Relaxed structures: Cd2Zn4S3Se3

In Cd2Zn4S3Se3, one Zn atom in 8 (site 1 of 4) was replaced by In, Au or Hg. All runs used one cell of 24 atoms, in which the atoms and the lattice relaxed.

Cd2Zn4S3Se3 (Pm), relaxed in r2SCAN:
{"group": "Pm", "cell": {"a": 6.987, "b": 3.987, "c": 9.891, "beta": 90.17}, "sites": [["Cd", "1b", 0.1648, 0.5, 0.9214], ["Cd", "1b", 0.8182, 0.5, 0.5922], ["S", "1b", 0.1674, 0.5, 0.178], ["S", "1b", 0.4854, 0.5, 0.4899], ["S", "1b", 0.8178, 0.5, 0.8483], ["Se", "1a", 0.0132, 0, 0.4928], ["Se", "1a", 0.355, 0, 0.8168], ["Se", "1a", 0.6656, 0, 0.1705], ["Zn", "1a", 0.0071, 0, 0.2465], ["Zn", "1a", 0.3436, 0, 0.5687], ["Zn", "1a", 0.6713, 0, 0.922], ["Zn", "1b", 0.4905, 0.5, 0.2529]]}

Cd2Zn4S3Se3 (Pm), relaxed in PBEsol:
{"group": "Pm", "cell": {"a": 6.938, "b": 3.961, "c": 9.819, "beta": 90.16}, "sites": [["Cd", "1a", 0.1639, 0, 0.9215], ["Cd", "1a", 0.8184, 0, 0.5921], ["S", "1a", 0.1675, 0, 0.1778], ["S", "1a", 0.4858, 0, 0.4903], ["S", "1a", 0.8177, 0, 0.8478], ["Se", "1b", 0.0131, 0.5, 0.4929], ["Se", "1b", 0.3543, 0.5, 0.8174], ["Se", "1b", 0.6659, 0.5, 0.1705], ["Zn", "1a", 0.4906, 0, 0.2529], ["Zn", "1b", 0.0073, 0.5, 0.246], ["Zn", "1b", 0.3441, 0.5, 0.5691], ["Zn", "1b", 0.6714, 0.5, 0.9218]]}

Cd2Zn4S3Se3 (Pm), relaxed in r2SCAN+D3(BJ):
{"group": "Pm", "cell": {"a": 6.949, "b": 3.964, "c": 9.842, "beta": 90.18}, "sites": [["Cd", "1a", 0.1653, 0, 0.9216], ["Cd", "1a", 0.8179, 0, 0.5927], ["S", "1a", 0.1673, 0, 0.1781], ["S", "1a", 0.4854, 0, 0.4897], ["S", "1a", 0.818, 0, 0.8487], ["Se", "1b", 0.0129, 0.5, 0.4927], ["Se", "1b", 0.3554, 0.5, 0.8164], ["Se", "1b", 0.6655, 0.5, 0.1705], ["Zn", "1a", 0.4905, 0, 0.2527], ["Zn", "1b", 0.0068, 0.5, 0.2463], ["Zn", "1b", 0.3436, 0.5, 0.5684], ["Zn", "1b", 0.6714, 0.5, 0.9222]]}

In substituting for Zn (site 1 of 4) in Cd2Zn4S3Se3 (Pm), 1 in 8, relaxed in r2SCAN:
24
Lattice="0 -8.0658 0 7.1092 -4.0329 0.022 0.0204 4.0329 9.9783" pbc="T T T"
Se 2.292 -8.195 1.649
Se 2.292 -3.904 1.649
S 6.11 -6.049 1.735
S 5.912 -10.082 1.805
Zn 7.05 -8.092 2.503
In 3.649 -6.049 2.492
Zn 7.05 -4.006 2.503
Zn 3.65 -2.016 2.571
Se 6.999 -8.056 4.946
Se 6.999 -4.043 4.946
S 3.663 -2.016 4.925
S 3.67 -6.049 5.07
Zn 4.685 -8.097 5.756
Zn 4.685 -4.002 5.756
Cd 1.253 -6.049 5.877
Cd 1.293 -2.016 5.901
Se 4.616 -4.025 8.215
Se 4.616 -0.008 8.215
S 1.328 2.016 8.407
S 1.312 -2.016 8.46
Zn 2.341 -4.044 9.136
Zn 2.341 0.011 9.136
Cd 5.974 -6.049 9.212
Cd 6.015 -2.016 9.161

In substituting for Zn (site 1 of 4) in Cd2Zn4S3Se3 (Pm), 1 in 8, relaxed in PBEsol:
24
Lattice="0 -8.0198 0 7.0488 -4.0099 0.0242 0.0234 4.0099 9.9066" pbc="T T T"
Se 2.274 -8.168 1.634
Se 2.274 -3.861 1.634
S 6.032 -6.015 1.728
S 5.874 -10.025 1.789
Zn 6.985 -8.042 2.486
In 3.584 -6.015 2.476
Zn 6.985 -3.988 2.486
Zn 3.638 -2.005 2.563
Se 6.95 -8.007 4.914
Se 6.95 -4.023 4.914
S 3.638 -2.005 4.899
S 3.645 -6.015 5.035
Zn 4.649 -8.05 5.716
Zn 4.649 -3.979 5.716
Cd 1.245 -6.015 5.833
Cd 1.289 -2.005 5.863
Se 4.586 -4.006 8.16
Se 4.586 -0.004 8.16
S 1.312 2.005 8.343
S 1.308 -2.005 8.398
Cd 5.934 -6.015 9.146
Zn 2.321 -4.024 9.065
Cd 5.961 -2.005 9.101
Zn 2.321 0.014 9.065

In substituting for Zn (site 1 of 4) in Cd2Zn4S3Se3 (Pm), 1 in 8, relaxed in r2SCAN+D3(BJ):
24
Lattice="0 -8.0169 0 7.0759 -4.0084 0.0229 0.0217 4.0084 9.9224" pbc="T T T"
Se 2.28 -8.144 1.642
Se 2.28 -3.881 1.642
S 6.093 -6.013 1.722
S 5.882 -10.021 1.796
Zn 7.018 -8.047 2.49
In 3.642 -6.013 2.474
Zn 7.018 -3.978 2.49
Zn 3.632 -2.004 2.556
Se 6.964 -8.005 4.921
Se 6.964 -4.021 4.921
S 3.645 -2.004 4.898
S 3.653 -6.013 5.04
Zn 4.661 -8.047 5.724
Zn 4.661 -3.978 5.724
Cd 1.248 -6.013 5.841
Cd 1.291 -2.004 5.872
Se 4.593 -4 8.17
Se 4.593 -0.009 8.17
S 1.306 -2.004 8.417
S 1.325 2.004 8.358
Zn 2.33 -4.02 9.089
Cd 5.991 -2.004 9.108
Zn 2.33 0.011 9.089
Cd 5.947 -6.013 9.16

Au substituting for Zn (site 1 of 4) in Cd2Zn4S3Se3 (Pm), 1 in 8, relaxed in r2SCAN:
24
Lattice="0 -7.9009 0 7.0624 -3.9505 0.0725 0.0914 3.9505 9.9742" pbc="T T T"
Se 2.32 -7.979 1.661
Se 2.32 -3.873 1.661
S 5.897 -9.876 1.837
S 5.963 -5.926 1.824
Zn 7.021 -7.888 2.535
Zn 7.021 -3.964 2.535
Au 3.554 -5.926 2.559
Zn 3.65 -1.975 2.592
S 3.686 -1.975 4.937
Se 7.014 -7.903 4.975
S 3.717 -5.926 5.045
Se 7.014 -3.948 4.975
Zn 4.713 -7.906 5.766
Zn 4.713 -3.946 5.766
Cd 1.354 -5.926 5.881
Cd 1.336 -1.975 5.911
Se 4.643 -3.935 8.226
Se 4.643 -0.016 8.226
S 1.349 1.975 8.416
S 1.355 -1.975 8.458
Zn 2.394 -3.967 9.174
Zn 2.394 0.017 9.174
Cd 5.985 -5.926 9.26
Cd 6.008 -1.975 9.286

Au substituting for Zn (site 1 of 4) in Cd2Zn4S3Se3 (Pm), 1 in 8, relaxed in PBEsol:
24
Lattice="0 -7.8416 0 7.0099 -3.9208 0.0668 0.0833 3.9208 9.9031" pbc="T T T"
Se 2.308 -7.907 1.653
Se 2.308 -3.855 1.653
S 5.851 -9.802 1.815
S 5.907 -5.881 1.801
Zn 6.971 -7.829 2.502
Zn 6.971 -3.934 2.502
Au 3.552 -5.881 2.556
Zn 3.618 -1.96 2.567
Se 6.955 -7.842 4.931
Se 6.955 -3.92 4.931
S 3.649 -1.96 4.9
S 3.673 -5.881 5.001
Zn 4.667 -7.847 5.724
Zn 4.667 -3.916 5.724
Cd 1.331 -5.881 5.842
Cd 1.321 -1.96 5.869
Se 4.604 -3.904 8.166
Se 4.604 -0.017 8.166
S 1.337 -1.96 8.391
S 1.335 1.96 8.353
Zn 2.368 -3.936 9.112
Zn 2.368 0.015 9.112
Cd 5.938 -5.881 9.19
Cd 5.966 -1.96 9.214

Au substituting for Zn (site 1 of 4) in Cd2Zn4S3Se3 (Pm), 1 in 8, relaxed in r2SCAN+D3(BJ):
24
Lattice="0 -7.853 0 7.0273 -3.9265 0.0759 0.0962 3.9265 9.9235" pbc="T T T"
Se 2.309 -7.933 1.653
Se 2.309 -3.847 1.653
S 5.869 -9.816 1.831
S 5.933 -5.89 1.82
Zn 6.989 -7.841 2.525
Au 3.537 -5.89 2.548
Zn 6.989 -3.938 2.525
Zn 3.632 -1.963 2.58
S 3.669 -1.963 4.911
Se 6.984 -7.855 4.952
S 3.704 -5.89 5.019
Se 6.984 -3.925 4.952
Zn 4.693 -7.86 5.737
Zn 4.693 -3.919 5.737
Cd 1.353 -5.89 5.853
Cd 1.334 -1.963 5.887
Se 4.622 -3.91 8.183
Se 4.622 -0.017 8.183
S 1.351 -1.963 8.419
S 1.345 1.963 8.374
Zn 2.386 -3.944 9.13
Zn 2.386 0.017 9.13
Cd 5.957 -5.89 9.218
Cd 5.982 -1.963 9.245

Hg substituting for Zn (site 1 of 4) in Cd2Zn4S3Se3 (Pm), 1 in 8, relaxed in r2SCAN:
24
Lattice="0 -8.0302 0 7.0534 -4.0151 0.0261 0.026 4.0151 9.9541" pbc="T T T"
Se 2.288 -8.15 1.639
Se 2.288 -3.895 1.639
S 5.875 -10.038 1.802
S 6.01 -6.023 1.753
Zn 7 -8.035 2.484
Hg 3.561 -6.023 2.512
Zn 7 -4.011 2.484
Zn 3.613 -2.008 2.549
Se 6.961 -8.025 4.927
Se 6.961 -4.02 4.927
S 3.646 -2.008 4.906
S 3.66 -6.023 5.071
Zn 4.658 -8.05 5.733
Zn 4.658 -3.996 5.733
Cd 1.266 -6.023 5.865
Cd 1.29 -2.008 5.882
Se 4.59 -4.003 8.19
Se 4.59 -0.012 8.19
S 1.308 -2.008 8.433
S 1.313 2.008 8.393
Zn 2.334 -4.027 9.135
Zn 2.334 0.012 9.135
Cd 5.925 -6.023 9.2
Cd 5.956 -2.008 9.185

Hg substituting for Zn (site 1 of 4) in Cd2Zn4S3Se3 (Pm), 1 in 8, relaxed in PBEsol:
24
Lattice="0 -7.9756 0 7.0017 -3.9878 0.0228 0.0214 3.9878 9.8826" pbc="T T T"
Se 2.271 -8.093 1.627
Se 2.271 -3.87 1.627
S 5.96 -5.982 1.737
S 5.832 -9.97 1.783
Zn 6.947 -7.982 2.459
Hg 3.537 -5.982 2.496
Zn 6.947 -3.982 2.459
Zn 3.588 -1.994 2.53
Se 6.909 -7.97 4.889
Se 6.909 -3.994 4.889
S 3.615 -1.994 4.873
S 3.626 -5.982 5.033
Zn 4.618 -7.996 5.691
Zn 4.618 -3.968 5.691
Cd 1.253 -5.982 5.823
Cd 1.278 -1.994 5.838
Se 4.557 -3.976 8.133
Se 4.557 -0.012 8.133
S 1.298 1.994 8.33
S 1.293 -1.994 8.367
Cd 5.883 -5.982 9.132
Zn 2.311 -3.999 9.067
Cd 5.913 -1.994 9.117
Zn 2.311 0.011 9.067

Hg substituting for Zn (site 1 of 4) in Cd2Zn4S3Se3 (Pm), 1 in 8, relaxed in r2SCAN+D3(BJ):
24
Lattice="0 -7.9849 0 7.0169 -3.9924 0.0276 0.0282 3.9924 9.9021" pbc="T T T"
Se 2.276 -8.105 1.632
Se 2.276 -3.872 1.632
S 5.98 -5.989 1.746
S 5.845 -9.981 1.794
Zn 6.966 -7.992 2.472
Hg 3.544 -5.989 2.499
Zn 6.966 -3.986 2.472
Zn 3.595 -1.996 2.536
Se 6.927 -7.978 4.903
Se 6.927 -3.999 4.903
S 3.628 -1.996 4.88
S 3.644 -5.989 5.045
Zn 4.635 -8.006 5.702
Zn 4.635 -3.971 5.702
Cd 1.262 -5.989 5.834
Cd 1.287 -1.996 5.856
Se 4.567 -3.98 8.147
Se 4.567 -0.013 8.147
S 1.308 1.996 8.35
S 1.302 -1.996 8.393
Zn 2.323 -4.005 9.089
Cd 5.927 -1.996 9.139
Zn 2.323 0.012 9.089
Cd 5.895 -5.989 9.154
